Computed properties of PbTa4C4Sn (P3m1)

PbTa4C4Sn was derived from GeSi4C4Sn (P3m1; itself made from SiC by substitution) by replacing Si by Ta, then replacing Ge by Pb.

How was it computed?
r2SCAN: meta-GGA DFT (VASP), gave the structure
PBEsol: plane-wave DFT (VASP), relaxed for itself

Computing times, on virtual CPUs of a shared server
Method | k-points | One run
r2SCAN (VASP) | 10×10×2 | not given
r2SCAN (GPAW) | 10×10×2 | 7.4 min on 8 CPUs
PBEsol (VASP) | 10×10×2 | not given
LAK (VASP) | 10×10×2 | not given
One run is the wall time to compute the 10-atom cell from scratch, at fixed geometry with those k-points, plus any analysis of its bands, orbitals and charges, which differs between methods.

A machine-learned potential finds that this structure, once disturbed, distorts and gains at least 18 meV per atom. The density of states is a broadened average over interpolated bands, and can be 20% or more from the value at the Fermi level itself. The formation energy's elemental references include diamond-cubic C.

Where are the atoms?
data_PbTa4C4Sn
_symmetry_space_group_name_H-M 'P3m1'
_symmetry_Int_Tables_number 156
_cell_length_a 3.566
_cell_length_b 3.566
_cell_length_c 15.172
_cell_angle_alpha 90
_cell_angle_beta 90
_cell_angle_gamma 120
loop_
_atom_site_label
_atom_site_fract_x
_atom_site_fract_y
_atom_site_fract_z
C1 0 0 0.9751
C2 0.6667 0.3333 0.2921
C3 0.3333 0.6667 0.1295
C4 0.3333 0.6667 0.8275
Ta1 0 0 0.826
Ta2 0.3333 0.6667 0.9716
Ta3 0.6667 0.3333 0.1556
Ta4 0.3333 0.6667 0.6888
Pb1 0 0 0.5393
Sn1 0 0 0.3444

What is known of its stability?
At 0 K, the machine-learned potential MACE-MPA-0 finds it unstable, with imaginary vibration in a supercell of 40 atoms (down to 60i cm⁻¹). In r2SCAN it is unstable against its elements.

What does the calculation predict?
Property | Method and value
Formation energy (eV/atom) | r2SCAN gives 0.077, PBEsol gives 0.198
Volume per atom (Å³) | r2SCAN gives 16.71, PBEsol gives 16.42
Density of states at E_F (states/eV per atom) | r2SCAN gives 0.18, PBEsol gives 0.24

It has no band gap in r2SCAN, and the states at the Fermi level are mainly Ta d.